Relaxed structures from a DFT study of interstitial Ti in CaF2 (Fm-3m)

They can include metastable forms and reference structures, such as a clean host or a free molecule. Learned potentials proposed many of the starting structures, and made any amorphous part.

A periodic cell (Ca20F40Ti, charge +4), relaxed in DD-RSH-CAM:
61
Lattice="-2.7192 5.4383 8.1575 8.1575 5.4383 2.7192 -8.1575 5.4383 -2.7192" pbc="T T T"
F -6.816 6.735 -1.443
F -4.105 4.1 -1.229
F -4.124 6.862 -1.238
Ca -5.455 5.458 -0.06
Ca -2.785 8.235 -0.051
Ca -2.657 2.759 0.01
F -0.898 3.801 1.144
F -6.781 6.745 1.344
F 1.324 9.552 1.319
F 4.092 4.159 1.406
F 0.916 6.772 1.416
F 3.972 6.89 1.374
F -1.443 9.348 1.362
F -4.255 9.531 1.392
F -3.739 4.393 1.557
F -1.865 6.162 1.552
F 1.5 4.158 1.677
F -4.16 6.751 1.673
Ca -0.038 2.305 2.644
Ca -0.135 5.281 2.695
Ca 2.943 5.55 2.747
Ti -3.178 5.629 2.847
Ca -5.659 8.289 2.756
Ca 0.045 8.463 2.758
Ca -2.831 10.865 2.791
F -1.975 4.269 3.461
F -1.711 6.594 3.87
F 1.093 6.657 4.05
F -4.074 6.788 4.013
F -9.588 9.526 3.986
F 6.687 6.598 4.06
F 3.989 6.969 4.139
F -4.158 9.518 4.082
F -1.353 9.519 4.128
F 1.502 9.497 4.092
F -1.42 12.243 4.117
F -6.852 9.596 4.214
F -4.139 12.336 4.152
F 0.713 3.97 4.254
Ca -2.777 8.234 5.48
Ca -5.487 10.92 5.528
Ca 0.022 10.903 5.504
Ca -2.758 13.553 5.496
Ca 2.627 8.156 5.554
Ca -0.013 5.528 5.81
F 3.89 9.899 6.596
F -4.159 6.842 6.749
F -4.127 9.559 6.728
F -1.448 6.867 6.77
F -1.359 9.523 6.825
F -1.358 12.263 6.811
F 1.344 12.309 6.819
F 1.329 6.872 6.909
F 1.315 9.55 6.854
F -4.113 12.294 6.894
Ca -2.739 10.852 7.874
Ca -0.04 8.232 8.242
Ca 2.576 10.956 8.228
Ca -0.046 13.644 8.171
F 4.017 9.533 9.405
Ca 5.338 10.86 10.78

A periodic cell (Ca20F40Ti, charge +3, net moment 1 μB), relaxed in DD-RSH-CAM:
61
Lattice="-2.7192 5.4383 8.1575 8.1575 5.4383 2.7192 -8.1575 5.4383 -2.7192" pbc="T T T"
F -6.836 6.76 -1.394
F -4.128 4.096 -1.26
F -4.135 6.843 -1.279
Ca -2.688 2.76 0.004
Ca -5.447 5.469 -0.022
Ca -2.796 8.166 0.007
F -0.984 3.872 1.173
F 1.306 9.551 1.338
F 4.089 4.125 1.409
F -6.84 6.753 1.361
F 0.965 6.784 1.407
F 3.973 6.868 1.368
F -1.453 9.384 1.384
F -4.239 9.53 1.393
F -3.801 4.28 1.515
F -1.779 6.339 1.509
F 1.453 4.181 1.611
F -4.208 6.766 1.562
Ca -0.071 2.365 2.673
Ca -0.157 5.335 2.696
Ca 2.927 5.52 2.74
Ti -3.147 5.562 2.815
Ca -5.605 8.236 2.756
Ca 0.009 8.44 2.776
Ca -2.838 10.867 2.784
F -1.85 4.202 3.607
F -1.504 6.664 3.982
F 1.173 6.672 4.022
F -4.04 6.788 4.039
F -9.589 9.541 3.994
F 6.691 6.635 4.072
F 4.003 6.928 4.122
F -4.156 9.515 4.081
F -1.369 9.543 4.133
F 1.458 9.508 4.098
F -1.441 12.241 4.115
F -4.149 12.303 4.126
F 0.838 4.028 4.197
F -6.865 9.584 4.18
Ca -2.8 13.626 5.435
Ca -2.773 8.191 5.46
Ca 2.656 8.179 5.531
Ca -5.499 10.91 5.496
Ca -0.007 10.912 5.513
Ca -0.033 5.539 5.761
F -4.138 9.546 6.72
F 3.912 9.742 6.703
F -4.158 6.832 6.772
F -1.439 6.863 6.823
F -1.388 9.528 6.826
F 1.289 9.55 6.844
F -4.134 12.292 6.84
F -1.385 12.284 6.798
F 1.339 12.297 6.828
F 1.321 6.873 6.873
Ca -2.772 10.878 7.867
Ca -0.046 8.228 8.235
Ca 2.613 10.923 8.21
Ca -0.06 13.639 8.168
F 4.013 9.528 9.478
Ca 5.337 10.859 10.81

A periodic cell (Ca20F40Ti, charge +2, net moment 2 μB), relaxed in DD-RSH-CAM:
61
Lattice="-2.7192 5.4383 8.1575 8.1575 5.4383 2.7192 -8.1575 5.4383 -2.7192" pbc="T T T"
F -4.099 4.083 -1.366
F -6.794 6.783 -1.353
F -4.081 6.79 -1.355
Ca -2.736 2.715 -0.003
Ca -5.44 5.441 0
Ca -0.031 5.441 -0.005
Ca -2.736 8.154 -0.002
F -4.087 4.08 1.343
F -1.39 6.789 1.349
F 1.324 6.784 1.347
F -1.39 9.518 1.349
F 1.324 9.523 1.347
F -1.372 4.083 1.361
F 1.363 4.085 1.366
F 4.076 4.079 1.364
F -4.099 6.785 1.36
F 4.059 6.785 1.352
F -4.1 9.522 1.36
F -6.912 6.895 1.464
Ca -0.004 2.715 2.505
Ca -2.732 5.427 2.702
Ca 2.717 5.428 2.719
Ca 8.127 5.427 2.713
Ti -8.174 8.154 2.716
Ca -5.244 8.153 2.729
Ca -0.056 8.153 2.682
Ca -2.732 10.88 2.702
F -9.436 9.412 3.969
F -6.921 9.413 3.978
F -4.104 6.783 4.095
F -1.401 6.798 4.072
F 1.346 6.798 4.051
F 4.07 6.789 4.062
F 6.786 6.785 4.08
F -4.104 9.524 4.096
F -1.401 9.509 4.073
F 1.346 9.509 4.051
F -4.086 12.222 4.057
F -1.269 3.974 4.173
F 1.246 3.974 4.183
F -1.269 12.332 4.173
Ca -0.017 5.66 5.435
Ca 2.737 8.154 5.395
Ca -0.016 10.646 5.435
Ca -2.946 13.592 5.423
Ca -2.769 8.153 5.475
Ca -5.458 10.865 5.45
F -1.279 12.332 6.688
F 1.236 12.333 6.698
F -4.103 6.789 6.809
F -1.379 6.798 6.82
F 1.368 6.798 6.798
F -4.102 9.518 6.809
F -1.379 9.509 6.82
F 1.368 9.509 6.798
F 4.071 9.523 6.776
F -4.091 12.224 6.791
Ca 0.023 8.153 8.188
Ca 2.7 10.88 8.169
Ca -0.028 13.592 8.366
F 4.067 9.521 9.511

A periodic cell (Ca20F40Ti, charge +1, net moment 1 μB), relaxed in DD-RSH-CAM:
61
Lattice="-2.7192 5.4383 8.1575 8.1575 5.4383 2.7192 -8.1575 5.4383 -2.7192" pbc="T T T"
F -6.801 6.783 -1.37
F -4.091 6.792 -1.357
F -4.099 4.083 -1.35
Ca -2.736 2.715 -0.003
Ca -5.45 5.447 0.008
Ca -2.735 8.153 -0.003
F -1.372 4.083 1.344
F 1.356 4.086 1.349
F -4.089 4.077 1.352
F 4.067 4.077 1.362
F -4.081 6.785 1.361
F -1.38 6.792 1.351
F 1.33 6.783 1.364
F 4.058 6.785 1.369
F -6.847 6.858 1.402
F -4.081 9.522 1.361
F -1.38 9.515 1.351
F 1.33 9.524 1.364
Ca -0.005 2.715 2.547
Ca -2.724 5.42 2.712
Ca 2.708 5.421 2.727
Ti -8.174 8.153 2.716
Ca -5.28 8.153 2.728
Ca -0.04 8.153 2.705
Ca -2.724 10.887 2.712
F -9.5 9.448 4.03
F -6.858 9.448 4.041
F -1.332 4.01 4.111
F 1.31 4.01 4.121
F -4.086 6.783 4.089
F -1.389 6.795 4.069
F 1.35 6.795 4.062
F 4.068 6.792 4.072
F 6.786 6.785 4.063
F -4.086 9.524 4.089
F -1.389 9.512 4.069
F 1.35 9.512 4.062
F -4.104 12.221 4.063
F -1.332 12.297 4.111
Ca -0.016 5.546 5.435
Ca 2.713 8.153 5.411
Ca -0.016 10.76 5.435
Ca -5.466 10.858 5.44
Ca -2.91 13.592 5.424
Ca -2.746 8.153 5.46
F -1.343 12.297 6.749
F -4.101 6.792 6.799
F -1.383 6.794 6.809
F 1.356 6.794 6.802
F -4.101 9.515 6.799
F -1.383 9.512 6.809
F 1.357 9.512 6.802
F 4.053 9.524 6.782
F -4.109 12.223 6.791
F 1.299 12.297 6.76
Ca -2.74 10.886 8.144
Ca 0.007 8.153 8.166
Ca 2.691 10.887 8.159
Ca -0.028 13.592 8.324
F 4.049 9.522 9.51
Ca 5.417 10.859 10.863

A periodic cell (Ca20F40Ti), relaxed in DD-RSH-CAM:
61
Lattice="-2.7192 5.4383 8.1575 8.1575 5.4383 2.7192 -8.1575 5.4383 -2.7192" pbc="T T T"
F -6.782 6.785 -1.377
F -4.082 6.8 -1.358
F -4.07 4.092 -1.342
Ca -2.72 2.718 -0.002
Ca -5.438 5.443 0.006
Ca -2.719 8.157 -0.004
F -1.367 4.092 1.336
F 1.375 4.091 1.341
F -4.058 6.783 1.348
F -4.058 9.53 1.349
F -4.074 4.075 1.359
F 4.075 4.075 1.361
F -6.805 6.809 1.37
F -1.357 6.8 1.353
F 1.343 6.784 1.372
F 4.088 6.783 1.377
F -1.357 9.513 1.353
F 1.344 9.529 1.372
Ca 0.005 2.719 2.62
Ca -2.71 5.431 2.716
Ca 2.72 5.432 2.725
Ti -8.156 8.157 2.716
Ca -5.343 8.157 2.721
Ca -0.006 8.157 2.709
Ca -2.71 10.883 2.717
F -1.346 4.065 4.084
F 1.352 4.066 4.089
F -4.064 6.785 4.092
F -1.369 6.811 4.06
F 1.375 6.811 4.067
F 4.083 6.8 4.079
F 6.79 6.783 4.055
F -9.509 9.502 4.062
F -6.812 9.503 4.069
F -4.064 9.529 4.092
F -1.369 9.502 4.06
F 1.375 9.502 4.067
F -4.094 12.222 4.06
F -1.346 12.249 4.084
Ca 0 5.533 5.436
Ca -2.726 8.157 5.442
Ca 2.727 8.157 5.429
Ca 0 10.78 5.435
Ca -5.447 10.871 5.436
Ca -2.817 13.595 5.431
F -4.083 6.8 6.792
F -1.375 6.811 6.804
F 1.369 6.811 6.81
F -4.083 9.513 6.792
F -1.375 9.502 6.804
F 1.369 9.503 6.81
F 4.064 9.53 6.779
F -4.099 12.221 6.804
F -1.351 12.249 6.781
F 1.346 12.248 6.788
Ca -2.719 10.883 8.145
Ca 0.007 8.156 8.161
Ca 2.711 10.881 8.155
Ca -0.005 13.595 8.252
F 4.058 9.531 9.523
Ca 5.439 10.869 10.865

A periodic cell (Ca20F40Ti, charge +2, net moment 2 μB), relaxed in HSE06:
61
Lattice="-2.7192 5.4383 8.1575 8.1575 5.4383 2.7192 -8.1575 5.4383 -2.7192" pbc="T T T"
F -6.794 6.809 -1.369
Ca -5.423 5.436 -0.233
Ca -2.698 2.725 -0.011
Ca -2.695 8.152 -0.009
F -1.36 4.064 1.345
F 1.349 4.074 1.337
F -1.36 6.807 1.346
F 1.35 6.8 1.338
F -4.069 9.522 1.315
F -1.349 9.513 1.331
F 1.365 9.504 1.35
F -4.166 4.166 1.443
F -6.695 6.706 1.434
F -4.165 6.705 1.442
Ca 0.006 2.712 2.688
Ti -5.434 5.437 2.704
Ca -2.499 5.436 2.715
Ca 2.682 5.437 2.671
Ca 0.006 8.165 2.685
Ca -5.434 8.389 2.703
Ca -2.68 10.872 2.665
F -4.174 6.706 3.976
F 4.089 6.791 4.033
F -1.347 9.498 4.041
F -1.348 12.252 4.038
F -1.365 4.062 4.089
F 1.332 4.083 4.057
F -1.365 6.812 4.088
F 1.332 6.792 4.056
F 6.807 6.8 4.051
F -9.521 9.512 4.077
F -6.8 9.52 4.096
F -4.046 9.52 4.072
F -4.044 12.229 4.07
F 1.462 9.605 4.154
Ca 2.723 7.922 5.425
Ca -2.718 8.152 5.442
Ca -0.216 10.876 5.41
Ca -2.718 13.599 5.441
Ca -0.03 5.437 5.464
Ca -5.393 10.876 5.458
F 1.452 9.607 6.685
F 3.983 9.606 6.695
F 1.452 12.145 6.685
F -4.076 6.808 6.779
F -1.365 6.799 6.797
F 1.356 6.791 6.814
F -6.77 9.499 6.791
F -4.062 9.511 6.79
F -1.35 9.505 6.783
F -4.062 12.238 6.79
F -1.352 12.246 6.783
F -6.771 12.252 6.792
Ca -2.716 5.435 8.145
Ca -0.016 8.161 8.138
Ca -2.716 10.874 8.143
Ca -0.017 13.588 8.141
Ca 2.711 10.874 8.362
F 1.338 9.498 9.494
F 4.082 9.503 9.497
F 1.339 12.251 9.495

A periodic cell (Ca20F40Ti, charge +3, net moment 1 μB), relaxed in DD-RSH-CAM:
61
Lattice="-2.7192 5.4383 8.1575 8.1575 5.4383 2.7192 -8.1575 5.4383 -2.7192" pbc="T T T"
F -6.813 6.715 -1.315
Ca -2.708 2.666 -0.018
Ca -5.42 5.409 -0.035
Ca 0.009 5.401 0.003
Ca -2.711 8.11 -0.011
F -4.067 4.058 1.269
F -4.047 6.71 1.313
F 1.389 6.723 1.284
F -6.805 6.939 1.342
F -4.123 9.427 1.344
F -1.354 9.513 1.305
F 1.431 9.488 1.268
F -1.368 4.043 1.405
F 1.31 4.049 1.428
F 4.087 4.071 1.391
F -1.335 6.768 1.403
F 4.101 6.754 1.368
Ca 0.084 8.176 2.401
Ca -0.07 2.596 2.626
Ca -2.683 5.401 2.666
Ca 2.756 5.472 2.709
Ca -5.334 8.021 2.685
Ca -2.767 10.741 2.655
F -6.98 9.139 3.849
F -3.969 6.73 4.031
F 6.786 6.753 4.032
F 1.464 7.102 3.982
F -1.436 8.928 4.017
F -9.453 9.795 3.99
F -1.471 12.001 4.018
F 1.3 4.335 4.127
F 4.15 6.721 4.07
F -4.205 9.485 4.091
F -4.191 12.172 4.086
F 1.181 9.613 4.21
F -1.171 3.716 4.265
F -1.034 6.227 4.392
Ti 0.008 4.854 5.421
Ca 0.006 7.983 5.441
Ca 3.034 8.148 5.359
Ca 0.006 11.173 5.42
Ca -2.816 13.466 5.433
Ca -3.032 8.135 5.47
Ca -5.461 10.845 5.462
F 0.992 6.217 6.506
F -6.77 9.473 6.713
F 4.211 9.48 6.746
F -1.124 9.642 6.666
F -6.801 12.204 6.735
F -4.15 6.711 6.763
F -4.068 9.495 6.846
F 1.477 11.99 6.825
F -4.088 12.144 6.817
F -1.342 12.393 6.775
F -1.496 7.148 6.895
F 1.473 8.9 6.854
Ca -2.747 5.472 8.133
Ca 2.77 10.729 8.184
Ca 0.081 13.471 8.21
Ca -0.065 8.17 8.454
F 4.131 9.419 9.504
